Ca2GaSbO6 (C2/m)

Ca2GaSbO6 was derived from Ca2InSbO6 (C2/m) by replacing In by Ga.

The geometry is from HSE06 (our DFT code, 420 eV cutoff) under symmetry constraints. Values from r2SCAN (our DFT code), Hartree-Fock+SOC (our DFT code) and the machine-learned potential SevenNet-0+D3(BJ) follow a separate relaxation.

Computing times, on virtual CPUs of a shared Intel Xeon server
Method | k-points | One run
HSE06 (our DFT code) | 4×4×4 | 82 s on 1 CPU
r2SCAN (our DFT code) | 6×6×6 | 77 s on 1 CPU
mBJ (VASP) | 6×6×6 | not given
HLE17 (VASP) | 6×6×6 | not given
Hartree-Fock+SOC (our DFT code) | 3×3×3 | 4.4 min on 2 CPUs
SevenNet-0+D3(BJ) | n/a | under 1 s on 1 CPU
One run is the wall time to compute the 10-atom cell from scratch, at fixed geometry with those k-points, plus any analysis of its bands, orbitals and charges, which differs between methods. Semilocal runs correct the energies, forces and stresses of HSE06 (our DFT code) and Hartree-Fock+SOC (our DFT code) for a coarse k-mesh, and a single run's time leaves them out.

A machine-learned potential finds that this structure, once disturbed, distorts and gains at least 20 meV per atom. Hartree-Fock is exact exchange with no correlation, and so no screening. Hartree-Fock typically makes a semiconductor's gap 5.9 eV too wide.

data_Ca2GaSbO6
_symmetry_space_group_name_H-M 'C2/m'
_symmetry_Int_Tables_number 12
_cell_length_a 9.426
_cell_length_b 5.463
_cell_length_c 5.468
_cell_angle_alpha 90
_cell_angle_beta 125.3
_cell_angle_gamma 90
loop_
_atom_site_label
_atom_site_fract_x
_atom_site_fract_y
_atom_site_fract_z
O1 0.2517 0 0.3441
O2 0.4489 0.2501 0.1999
Ca1 0.7495 0 0.2343
Ga1 0 0 0
Sb1 0 0.5 0.5

Ca has 5 O at 2.31 to 2.42 Å; Ga has 6 O at 1.97 to 2.00 Å; Sb has 6 O at 1.97 Å.

At 0 K, HSE06 finds no imaginary vibration at the zone centre, though SevenNet-0+D3(BJ) finds it unstable, with imaginary vibration in a supercell of 80 atoms (down to 121i cm⁻¹).

Property | Method and value
Band gap (eV) | HSE06 gives 4.10, r2SCAN gives 3.06, Hartree-Fock+SOC gives 13.50
Formation energy (eV/atom) | HSE06 gives −2.284, r2SCAN gives −2.469, SevenNet-0+D3(BJ) gives −2.387
Volume per atom (Å³) | HSE06 gives 11.49, r2SCAN gives 11.50, Hartree-Fock+SOC gives 11.43, SevenNet-0+D3(BJ) gives 11.67
Bulk modulus (GPa) | SevenNet-0+D3(BJ) gives 159
Harmonic-mean electron mass (m_e) | r2SCAN gives 0.408
Shear modulus (GPa) | SevenNet-0+D3(BJ) gives 71

In HSE06 the gap is indirect.